MgCdSc8Zr2 (I4/mmm)

This crystal was modelled from MgSc4Zr (P4/mmm) by replacing 50% of the Mg by Cd in an ordered pattern.

Method
r2SCAN: meta-GGA DFT (our DFT code), gave the structure
HSE06: hybrid DFT (our DFT code), relaxed for itself
PBEsol: plane-wave DFT (our DFT code), relaxed for itself

Computing times, on virtual CPUs of a shared AMD EPYC server
Method | k-points | One run
r2SCAN (our DFT code) | 7×7×7 | 1.9 min on 1 CPU
PBEsol (our DFT code) | 7×7×7 | 56 s on 1 CPU
SCAN+rVV10 (VASP) | 7×7×7 | not given
r2SCAN (our DFT code, second run) | 7×7×7 | 87 s on 1 CPU
HSE06 (our DFT code) | 7×7×7 | 54 s on 16 CPUs
HISS (our DFT code) | 7×7×7 | 1.8 min on 16 CPUs
One run is the wall time to compute the 12-atom cell from scratch, at fixed geometry with those k-points, plus any analysis of its bands, orbitals and charges, which differs between methods.

HSE06 tends to make a metal's bands too wide and its moments too large, so a GGA is often nearer to measurement. The density of states is a broadened average over interpolated bands, and can be 20% or more from the value at the Fermi level itself. The k-mesh alone can make changes of about 3% in the density of states, so its trend here is hardly resolved.

Properties
Property | r2SCAN | HSE06 | PBEsol
Formation energy (eV/atom) | −0.043 | −0.030 | −0.046
Volume per atom (Å³) | 23.73 | 23.95 | 22.66
Bulk modulus (GPa) | n/a | n/a | 63
Density of states within 0.4 eV of E_F (states/eV per atom) | 1.32 | 1.03 | 1.40
Shear modulus (GPa) | n/a | n/a | 34

It has no band gap in r2SCAN, and the states at the Fermi level are mainly Sc d. It has none in HSE06 or HISS either.

Stability
At 0 K, r2SCAN finds no imaginary vibration at the zone centre. Its r2SCAN energy of mixing from MgSc4Zr and CdSc4Zr in the P4/mmm structure is −4 meV/atom.

Structure
The crystal is tetragonal (I4/mmm). Its primitive cell in extended XYZ format, in Å:
12
Lattice="-3.238 3.238 0 -3.238 -3.238 0 3.238 0 13.5792" pbc="T T T"
Cd 0 0 0
Mg -3.238 0 0
Sc 0 0 4.563
Sc -3.238 0 4.538
Sc 0 0 9.041
Sc -3.238 0 9.017
Sc -1.619 -1.619 2.135
Sc -1.619 1.619 2.135
Sc -1.619 -1.619 11.444
Sc -1.619 1.619 11.444
Zr -1.619 -1.619 6.79
Zr -1.619 1.619 6.79